Relaxed structures: NbSe2

The crystal structure of NbSe2 was changed from octahedral (1T) to trigonal prismatic (2H) or pyrite. The composition was held, and the atoms and the lattice relaxed within each structure's symmetry.

NbSe2 (P-3m1), relaxed in rev-vdW-DF2 (VASP):
{"group": "P-3m1", "cell": {"a": 3.456, "c": 6.246}, "sites": [["Nb", "1a", 0, 0, 0], ["Se", "2d", "1/3", "2/3", 0.2692]]}

NbSe2 (P-3m1), relaxed in vdW-DF3-opt2 (Quantum ESPRESSO):
{"group": "P-3m1", "cell": {"a": 3.455, "c": 6.242}, "sites": [["Nb", "1a", 0, 0, 0], ["Se", "2d", "1/3", "2/3", 0.2689]]}

NbSe2 (P-3m1), relaxed in r2SCAN+rVV10 (VASP):
{"group": "P-3m1", "cell": {"a": 3.499, "c": 6.297}, "sites": [["Nb", "1a", 0, 0, 0], ["Se", "2d", "1/3", "2/3", 0.2628]]}

NbSe2 (P-3m1), relaxed in LDA (SIESTA):
{"group": "P-3m1", "cell": {"a": 3.421, "c": 6.064}, "sites": [["Nb", "1a", 0, 0, 0], ["Se", "2d", "1/3", "2/3", 0.2759]]}

NbSe2 (Pa-3), unstable to distortion according to a learned potential, relaxed in r2SCAN+D3(BJ) (our DFT code):
{"group": "Pa-3", "cell": {"a": 6.362}, "sites": [["Nb", "4a", 0, 0, 0], ["Se", "8c", 0.143, 0.643, 0.857]]}

NbSe2 (Pa-3), unstable to distortion according to a learned potential, relaxed in rVV10 (our DFT code):
{"group": "Pa-3", "cell": {"a": 6.472}, "sites": [["Nb", "4a", 0, 0, 0], ["Se", "8c", 0.1422, 0.6422, 0.8578]]}

NbSe2 (Pa-3), unstable to distortion according to a learned potential, relaxed in rev-vdW-DF2 (VASP):
{"group": "Pa-3", "cell": {"a": 6.378}, "sites": [["Nb", "4a", 0, 0, 0], ["Se", "8c", 0.1414, 0.6414, 0.8586]]}

NbSe2 (Pa-3), unstable to distortion according to a learned potential, relaxed in vdW-DF3-opt2 (Quantum ESPRESSO):
{"group": "Pa-3", "cell": {"a": 6.375}, "sites": [["Nb", "4a", 0, 0, 0], ["Se", "8c", 0.1413, 0.6413, 0.8587]]}

NbSe2 (Pa-3), unstable to distortion according to a learned potential, relaxed in r2SCAN+rVV10 (VASP):
{"group": "Pa-3", "cell": {"a": 6.391}, "sites": [["Nb", "4a", 0, 0, 0], ["Se", "8c", 0.1427, 0.6427, 0.8573]]}

NbSe2 (Pa-3), unstable to distortion according to a learned potential, relaxed in HSE06+D3(BJ) (our DFT code):
{"group": "Pa-3", "cell": {"a": 6.269}, "sites": [["Nb", "4a", 0, 0, 0], ["Se", "8c", 0.1414, 0.6414, 0.8586]]}

NbSe2 (Pa-3), unstable to distortion according to a learned potential, relaxed in LDA (SIESTA):
{"group": "Pa-3", "cell": {"a": 6.307}, "sites": [["Nb", "4a", 0, 0, 0], ["Se", "8c", 0.1402, 0.6402, 0.8598]]}
